Relaxed structures: Mn3Ge

In Mn3Ge, every Ge atom was replaced by Si, Sn or Pb. Each began in the structure of Mn3Ge, and the atoms and the lattice relaxed within its symmetry.

Mn3Ge (Pm-3m), spin-polarized, relaxed in LDA (GPAW):
{"group": "Pm-3m", "cell": {"a": 3.557}, "sites": [["Ge", "1a", 0, 0, 0], ["Mn", "3c", 0, 0.5, 0.5]]}

Mn3Ge (Pm-3m), spin-polarized, relaxed in r2SCAN+rVV10 (VASP):
{"group": "Pm-3m", "cell": {"a": 3.773}, "sites": [["Ge", "1a", 0, 0, 0], ["Mn", "3c", 0, 0.5, 0.5]]}

Mn3Ge (Pm-3m), spin-polarized, relaxed in TM (VASP):
{"group": "Pm-3m", "cell": {"a": 3.606}, "sites": [["Ge", "1a", 0, 0, 0], ["Mn", "3c", 0, 0.5, 0.5]]}

Mn3Si (Pm-3m), spin-polarized, relaxed in r2SCAN (VASP):
{"group": "Pm-3m", "cell": {"a": 3.692}, "sites": [["Mn", "3c", 0, 0.5, 0.5], ["Si", "1a", 0, 0, 0]]}

Mn3Si (Pm-3m), spin-polarized, relaxed in LDA (GPAW):
{"group": "Pm-3m", "cell": {"a": 3.505}, "sites": [["Mn", "3c", 0, 0.5, 0.5], ["Si", "1a", 0, 0, 0]]}

Mn3Si (Pm-3m), spin-polarized, relaxed in r2SCAN+rVV10 (VASP):
{"group": "Pm-3m", "cell": {"a": 3.624}, "sites": [["Mn", "3c", 0, 0.5, 0.5], ["Si", "1a", 0, 0, 0]]}

Mn3Si (Pm-3m), spin-polarized, relaxed in TM (VASP):
{"group": "Pm-3m", "cell": {"a": 3.549}, "sites": [["Mn", "3c", 0, 0.5, 0.5], ["Si", "1a", 0, 0, 0]]}

Mn3Sn (Pm-3m), spin-polarized, not the ground state, relaxed in r2SCAN (VASP):
{"group": "Pm-3m", "cell": {"a": 4.056}, "sites": [["Mn", "3c", 0, 0.5, 0.5], ["Sn", "1a", 0, 0, 0]]}

Mn3Sn (Pm-3m), spin-polarized, not the ground state, relaxed in PBEsol (VASP):
{"group": "Pm-3m", "cell": {"a": 3.769}, "sites": [["Mn", "3c", 0, 0.5, 0.5], ["Sn", "1a", 0, 0, 0]]}

Mn3Sn (Pm-3m), spin-polarized, not the ground state, relaxed in LDA (GPAW):
{"group": "Pm-3m", "cell": {"a": 3.709}, "sites": [["Mn", "3c", 0, 0.5, 0.5], ["Sn", "1a", 0, 0, 0]]}

Mn3Sn (Pm-3m), spin-polarized, not the ground state, relaxed in r2SCAN+rVV10 (VASP):
{"group": "Pm-3m", "cell": {"a": 4.031}, "sites": [["Mn", "3c", 0, 0.5, 0.5], ["Sn", "1a", 0, 0, 0]]}

Mn3Sn (Pm-3m), spin-polarized, not the ground state, relaxed in TM (VASP):
{"group": "Pm-3m", "cell": {"a": 3.804}, "sites": [["Mn", "3c", 0, 0.5, 0.5], ["Sn", "1a", 0, 0, 0]]}

Mn3Pb (Pm-3m), spin-polarized, not the ground state, relaxed in PBEsol (VASP):
{"group": "Pm-3m", "cell": {"a": 3.865}, "sites": [["Mn", "3c", 0, 0.5, 0.5], ["Pb", "1a", 0, 0, 0]]}

Mn3Pb (Pm-3m), spin-polarized, not the ground state, relaxed in LDA (GPAW) (doubtful):
{"group": "Pm-3m", "cell": {"a": 3.772}, "sites": [["Mn", "3c", 0, 0.5, 0.5], ["Pb", "1a", 0, 0, 0]]}

Mn3Pb (Pm-3m), spin-polarized, not the ground state, relaxed in r2SCAN+rVV10 (VASP):
{"group": "Pm-3m", "cell": {"a": 4.152}, "sites": [["Mn", "3c", 0, 0.5, 0.5], ["Pb", "1a", 0, 0, 0]]}

Mn3Pb (Pm-3m), spin-polarized, not the ground state, relaxed in TM (VASP):
{"group": "Pm-3m", "cell": {"a": 3.969}, "sites": [["Mn", "3c", 0, 0.5, 0.5], ["Pb", "1a", 0, 0, 0]]}

Mn3Si (Pm-3m), held on the lattice of Mn3Ge, spin-polarized, relaxed in r2SCAN (VASP):
{"group": "Pm-3m", "cell": {"a": 3.785}, "sites": [["Mn", "3c", 0, 0.5, 0.5], ["Si", "1a", 0, 0, 0]]}

Mn3Si (Pm-3m), held on the lattice of Mn3Ge, spin-polarized, relaxed in PBEsol (VASP):
{"group": "Pm-3m", "cell": {"a": 3.593}, "sites": [["Mn", "3c", 0, 0.5, 0.5], ["Si", "1a", 0, 0, 0]]}

Mn3Si (Pm-3m), held on the lattice of Mn3Ge, spin-polarized, relaxed in LDA (GPAW):
{"group": "Pm-3m", "cell": {"a": 3.557}, "sites": [["Mn", "3c", 0, 0.5, 0.5], ["Si", "1a", 0, 0, 0]]}

Mn3Si (Pm-3m), held on the lattice of Mn3Ge, spin-polarized, relaxed in r2SCAN+rVV10 (VASP):
{"group": "Pm-3m", "cell": {"a": 3.773}, "sites": [["Mn", "3c", 0, 0.5, 0.5], ["Si", "1a", 0, 0, 0]]}

Mn3Si (Pm-3m), held on the lattice of Mn3Ge, spin-polarized, relaxed in TM (VASP):
{"group": "Pm-3m", "cell": {"a": 3.606}, "sites": [["Mn", "3c", 0, 0.5, 0.5], ["Si", "1a", 0, 0, 0]]}
